Computed properties of Mg2NbZn3 (P4/mmm)

Mg2NbZn3 was derived from Mg2NbPd3 (P4/mmm) by replacing Pd by Zn.

r2SCAN: meta-GGA DFT (our DFT code), gave the structure
HSE06: hybrid DFT (our DFT code), relaxed for itself

Computing times, on virtual CPUs of a shared AMD EPYC server
Method | k-points | One run
r2SCAN (our DFT code) | 13×13×4 | 48 s on 1 CPU
r2SCAN+SOC (our DFT code) | 13×13×4 | 66 s on 1 CPU
HSE06 (our DFT code) | 11×11×3 | 33 s on 4 CPUs
PBEsol+DMFT (w2dynamics) | 14×14×4 | not given
One run is the wall time to compute the 6-atom cell from scratch, at fixed geometry with those k-points, plus any analysis of its bands, orbitals and charges, which differs between methods. DMFT's k-points and times are for primitive cells, which can have fewer atoms, and one run covers its bands and all the iterations of its loop.

The plasma energy is the unscreened one, from the bands' slopes on the Fermi surface, which was sampled on a fine grid of its own, and not on the k-mesh. It is not the plasmon's energy, which is shifted by transitions between bands. Among metals that have been measured, Drude fits to optical data mostly come within 10% of such values for simple and noble metals. They are up to about 40% lower for transition metals and their compounds, and lower still for strongly correlated ones. The mean over directions is a root mean square. The product ρλ of resistivity and mean free path follows from the Fermi surface alone, which was sampled on a fine grid of its own, and not on the k-mesh. It assumes one mean free path λ for all electrons, and gives neither ρ nor λ by itself. The smaller it is, the less resistivity a thin film's or wire's surfaces add. As a guide to real films it is rough: among metals that have been measured, fits to resistivity against thickness match it for some, and are larger for most, at times tenfold. The mean over directions is a harmonic one. HSE06 tends to make a metal's bands too wide and its moments too large, so a GGA is often nearer to measurement.

The crystal is tetragonal (P4/mmm). Its primitive cell in fractional coordinates:
a, b, c = 2.958, 2.958, 11.345 Å; α, β, γ = 90°, 90°, 90°
Mg 0 0 0.3331
Mg 0 0 0.6669
Nb 0 0 0
Zn 0.5 0.5 0.5
Zn 0.5 0.5 0.1654
Zn 0.5 0.5 0.8346

At 0 K, PBEsol in our DFT code finds an imaginary vibration in a supercell of 300 atoms, which may only come from too few k-points, though PBEsol in the program VASP finds no imaginary vibration at the zone centre.

Property | Method and value
Formation energy (eV/atom) | r2SCAN gives −0.060, HSE06 gives −0.043
Volume per atom (Å³) | r2SCAN gives 16.54, HSE06 gives 17.01
Drude plasma energy (mean over directions), in eV | r2SCAN gives 5.12
Resistivity times mean free path, ρλ (mean over directions), in 10⁻¹⁶ Ω m² | r2SCAN gives 13.3

It has no band gap in r2SCAN, and the states at the Fermi level are mainly Nb d and Zn p. It has none in HSE06 either. Dynamical mean-field theory (PBEsol+DMFT in w2dynamics; U = 3 eV and J = 0.48 eV on Nb d) describes the paramagnet at 600 K. Such results depend on U and J. The paramagnet is a Fermi liquid. It has a mass enhancement of 1.1 and no large unscreened d moment.